Relaxed structures: Ga2AlN3

The amount of C in Ga2AlN3 was varied, by putting it in place of one N atom (site 4 of 6) in cells of 36, 24 and 12 atoms. In each cell the atoms and the lattice relaxed.

C substituting for N (site 4 of 6) in Ga2AlN3 (Cm), 5.56% C, spin-polarized, relaxed in PBE (Quantum ESPRESSO):
36
Lattice="-5.8969 -4.7825 0.0095 5.8969 -4.7825 -0.0095 -2.0077 0 7.3222" pbc="T T T"
Ga 3.161 -6.377 0.406
Ga -2.753 -4.787 0.43
Ga 3.144 -3.184 0.421
Al 0.448 -7.965 0.826
Al 0.448 -4.789 0.826
Al 0.446 -1.594 0.82
N 1.411 -6.377 1.322
N -4.512 -4.781 1.36
N 1.385 -3.19 1.35
N -1.26 -7.969 1.698
N -1.26 -4.784 1.698
N -1.252 -1.594 1.705
Ga 4.484 -4.776 2.826
Ga -1.413 -3.195 2.836
Ga -1.451 -6.377 2.856
Al 1.779 -6.377 3.212
Al -4.165 -4.776 3.247
Al 1.732 -3.195 3.238
N -3.239 -6.377 3.738
N 2.721 -4.77 3.717
N -3.176 -3.201 3.727
C 0.049 -6.377 4.141
N -5.853 -4.79 4.16
N 0.044 -3.181 4.151
Ga -0.157 -7.97 5.289
Ga -0.157 -4.783 5.289
Ga -0.139 -1.594 5.285
Ga -2.865 -6.377 5.693
Ga 3.022 -4.783 5.677
Ga -2.875 -3.187 5.687
N -1.875 -7.983 6.268
N -1.875 -4.77 6.268
N -1.86 -1.594 6.251
N -4.611 -6.377 6.628
N 1.292 -4.774 6.619
N -4.605 -3.196 6.629

C substituting for N (site 4 of 6) in Ga2AlN3 (Cm), 16.7% C, relaxed in PBE (Quantum ESPRESSO):
12
Lattice="0 -3.1537 0 -5.9471 1.5769 0.0168 2.0339 0 -7.44" pbc="T T T"
Ga -0.733 -1.577 -7.002
Al -3.475 0 -6.579
N -2.492 -1.577 -6.075
N 0.754 -1.577 -5.736
Ga 0.598 0 -4.565
Al -2.121 -1.577 -4.179
N -1.173 0 -3.651
C -3.873 -1.577 -3.24
Ga -4.099 0 -1.962
Ga -0.888 0 -1.675
N 0.12 -1.577 -1.045
N -2.615 0 -0.698
